TaFe6In6 (P6/mmm)

The starting structure is that of HfMn6Sn6 (P6/mmm), with Mn replaced by Fe, Sn replaced by In, and Hf replaced by Ta.

VASP relaxed the atoms and the lattice in PBE, with PBE PAW potentials (Fe_pv, In_d, Ta_pv), a 520 eV cutoff, Gaussian smearing of 0.1 eV and 6×6×3 k-points along the computed cell's own vectors. The spins are collinear and spin–orbit coupling is left out, so no moment has an orbital part. An atom's moment is the part within a sphere round it, so the atoms' moments needn't add up to the cell's. In a test, such moments on V to Ni lay typically 0.2 to 0.4 μB from measured ordered moments. In a test, a search of spin orders like the one below ended with antiparallel spins for three in four known antiferromagnets, and with parallel ones for seven in eight ferromagnets.

Computing times, on virtual CPUs of a shared Intel Xeon server
Method | k-points | Work | Runs | Total CPU time
PBE (VASP) | 6×6×3 | 1 cell of 13 atoms, relaxed | 5 | 10 h
A total includes any relaxation, mostly from another method's geometry, and further runs for band edges, spin states, other properties or references, whose cells and meshes can differ.

A machine-learned potential finds that the relaxed structure, once disturbed, distorts and gains about 12 meV per atom or more. The PBE formation energy is against the pure elements, each relaxed by the same method, and has no fitted corrections. In a test on known compounds, such values lay typically 0.05 eV per atom from measured enthalpies, and over 0.18 in one case of ten.

The crystal is hexagonal, P6/mmm (No. 191), with a = 5.259 Å, c = 9.157 Å. These and the sites are of the conventional cell, and the computed one has 13 atoms.

Element | Site | Position | Spin moment in PBE (μB)
Fe | 6i | 0, 1/2, 0.2443 | 2.34
In | 2c | 1/3, 2/3, 0 | −0.07
In | 2d | 1/3, 2/3, 1/2 | −0.09
In | 2e | 0, 0, 0.3206 | −0.08
Ta | 1a | 0, 0, 0 | −0.02

Net spin moment of the 13-atom cell: PBE gives 13.25 μB
Formation energy: PBE gives 0.193 eV/atom
Volume: PBE gives 16.87 Å³ per atom

In PBE the state given has parallel spins, and no gap or one of under 0.1 eV. Its spins started with sizes of 3 μB on Fe. The crystal was first relaxed from a start with parallel spins, and two other patterns of signs were then tried at that geometry. The first state is the one given. The nearest other had antiparallel spins that cancel, and lay 22 meV per atom of Fe above it. An order that wasn't tried may lie lower. The relaxation kept the symmetry of the atoms and their starting spins. Any distortions of under 0.02 Å were then averaged out.

As the formation energy is positive, the crystal is unstable against its elements in this method.